Relaxed structures: Mo3CoNi2Si3

Films of Mo3CoNi2Si3 with (010) faces were cut to different thicknesses. Each has the bulk's composition, and bare surfaces. Indices refer to the conventional cell of the ordered crystal (Imm2). On the tetragonal axes of the simpler crystal in which Co and Ni aren't told apart, (010) is of the type {100}. The in-plane lattice was held at the bulk's, and all atoms relaxed.

The (010) surface of Mo3CoNi2Si3 (Imm2), 4.0 Å film, relaxed in r2SCAN:
18
Lattice="17.0726 0 0 0 3.7086 0 0 0 15.0224" pbc="T T F"
Ni 14.306 1.854 6.299
Mo 4.525 0 6.521
Mo 6.824 0 6.51
Mo 9.955 0 6.497
Si 15.769 0 6.499
Si 1.382 0 6.575
Si 12.765 0 6.604
Ni 2.779 1.854 6.627
Co 8.523 1.854 6.638
Ni 11.315 0 8.395
Co 17.059 0 8.385
Si 4.229 1.854 8.418
Si 9.918 1.854 8.448
Mo 1.418 1.854 8.525
Si 7.233 1.854 8.523
Mo 13.061 1.854 8.501
Mo 15.36 1.854 8.512
Ni 5.77 0 8.724

The (010) surface of Mo3CoNi2Si3 (Imm2), 4.0 Å film, relaxed in PBEsol:
18
Lattice="17.03 0 0 0 3.6831 0 0 0 15.0224" pbc="T T F"
Ni 14.256 1.842 6.304
Mo 4.521 0 6.52
Mo 6.811 0 6.506
Mo 9.932 0 6.498
Si 15.713 0 6.52
Si 1.382 0 6.586
Si 12.733 0 6.592
Ni 2.788 1.842 6.63
Co 8.498 1.842 6.628
Ni 11.303 0 8.393
Co 17.013 0 8.394
Si 4.218 1.842 8.43
Si 9.897 1.842 8.437
Mo 1.417 1.842 8.525
Si 7.198 1.842 8.502
Mo 13.036 1.842 8.503
Mo 15.326 1.842 8.517
Ni 5.741 0 8.718

The (010) surface of Mo3CoNi2Si3 (Imm2), 6.1 Å film, relaxed in r2SCAN:
27
Lattice="17.0726 0 0 0 3.7086 0 0 0 17.0448" pbc="T T F"
Mo 4.555 0 6.345
Mo 6.821 0 6.368
Ni 14.281 1.854 6.381
Mo 9.957 0 6.506
Si 15.885 0 6.542
Si 1.421 0 6.566
Si 12.669 0 6.59
Ni 2.874 1.854 6.643
Co 8.551 1.854 6.7
Co 0.017 0 8.522
Ni 5.685 0 8.522
Ni 11.226 0 8.522
Mo 1.443 1.854 8.522
Si 4.217 1.854 8.522
Si 7.12 1.854 8.522
Si 9.888 1.854 8.522
Mo 12.887 1.854 8.522
Mo 15.431 1.854 8.522
Co 8.551 1.854 10.345
Ni 2.874 1.854 10.402
Si 1.421 0 10.479
Mo 9.957 0 10.539
Si 12.669 0 10.455
Si 15.885 0 10.503
Mo 4.555 0 10.699
Mo 6.821 0 10.677
Ni 14.281 1.854 10.664

The (010) surface of Mo3CoNi2Si3 (Imm2), 6.1 Å film, relaxed in PBEsol:
27
Lattice="17.03 0 0 0 3.6831 0 0 0 17.0448" pbc="T T F"
Mo 4.551 0 6.351
Mo 6.815 0 6.38
Ni 14.247 1.842 6.371
Mo 9.947 0 6.52
Si 15.82 0 6.537
Si 1.412 0 6.574
Si 12.655 0 6.587
Ni 2.861 1.842 6.642
Co 8.528 1.842 6.707
Ni 5.66 0 8.522
Ni 11.219 0 8.522
Co 17.024 0 8.522
Mo 1.426 1.842 8.522
Si 4.189 1.842 8.522
Si 7.103 1.842 8.522
Si 9.874 1.842 8.522
Mo 12.875 1.842 8.522
Mo 15.377 1.842 8.522
Co 8.528 1.842 10.338
Ni 2.861 1.842 10.403
Si 1.412 0 10.47
Mo 9.947 0 10.525
Si 12.655 0 10.458
Si 15.82 0 10.508
Mo 4.551 0 10.694
Mo 6.815 0 10.665
Ni 14.247 1.842 10.673

The (010) surface of Mo3CoNi2Si3 (Imm2), 8.1 Å film, relaxed in r2SCAN:
36
Lattice="17.0726 0 0 0 3.7086 0 0 0 19.0672" pbc="T T F"
Ni 14.295 1.854 6.197
Mo 4.551 0 6.44
Si 1.387 0 6.534
Mo 6.823 0 6.497
Si 12.633 0 6.51
Si 15.962 0 6.461
Mo 9.959 0 6.612
Ni 2.865 1.854 6.642
Co 8.534 1.854 6.794
Mo 12.899 1.854 8.331
Mo 15.467 1.854 8.299
Mo 1.453 1.854 8.496
Si 4.226 1.854 8.522
Co 0.032 0 8.558
Ni 11.313 0 8.609
Si 7.145 1.854 8.644
Si 9.901 1.854 8.58
Ni 5.672 0 8.658
Si 15.681 0 10.423
Ni 14.208 1.854 10.409
Si 1.365 0 10.487
Si 12.762 0 10.545
Ni 2.777 1.854 10.458
Co 8.569 1.854 10.509
Mo 9.989 0 10.572
Mo 4.363 0 10.736
Mo 6.93 0 10.768
Co 17.071 0 12.273
Ni 11.402 0 12.425
Mo 1.422 1.854 12.455
Si 9.923 1.854 12.533
Si 4.097 1.854 12.557
Si 7.425 1.854 12.606
Mo 13.088 1.854 12.627
Mo 15.359 1.854 12.57
Ni 5.758 0 12.87

The (010) surface of Mo3CoNi2Si3 (Imm2), 8.1 Å film, relaxed in PBEsol:
36
Lattice="17.03 0 0 0 3.6831 0 0 0 19.0672" pbc="T T F"
Ni 14.255 1.842 6.216
Mo 4.554 0 6.429
Si 1.374 0 6.543
Mo 6.824 0 6.494
Si 12.616 0 6.524
Si 15.882 0 6.47
Mo 9.957 0 6.629
Ni 2.852 1.842 6.628
Co 8.524 1.842 6.791
Mo 15.414 1.842 8.323
Mo 12.88 1.842 8.352
Mo 1.441 1.842 8.492
Si 4.205 1.842 8.502
Co 0.013 0 8.566
Ni 5.657 0 8.639
Ni 11.294 0 8.636
Si 7.129 1.842 8.622
Si 9.883 1.842 8.586
Si 15.644 0 10.445
Ni 2.779 1.842 10.432
Ni 14.172 1.842 10.428
Si 1.368 0 10.481
Co 8.528 1.842 10.501
Mo 9.956 0 10.576
Si 12.72 0 10.565
Mo 4.365 0 10.715
Mo 6.899 0 10.744
Co 0.009 0 12.276
Ni 11.367 0 12.439
Mo 1.442 1.842 12.438
Si 4.101 1.842 12.543
Si 9.889 1.842 12.524
Si 7.367 1.842 12.597
Mo 13.069 1.842 12.638
Mo 15.339 1.842 12.573
Ni 5.74 0 12.851
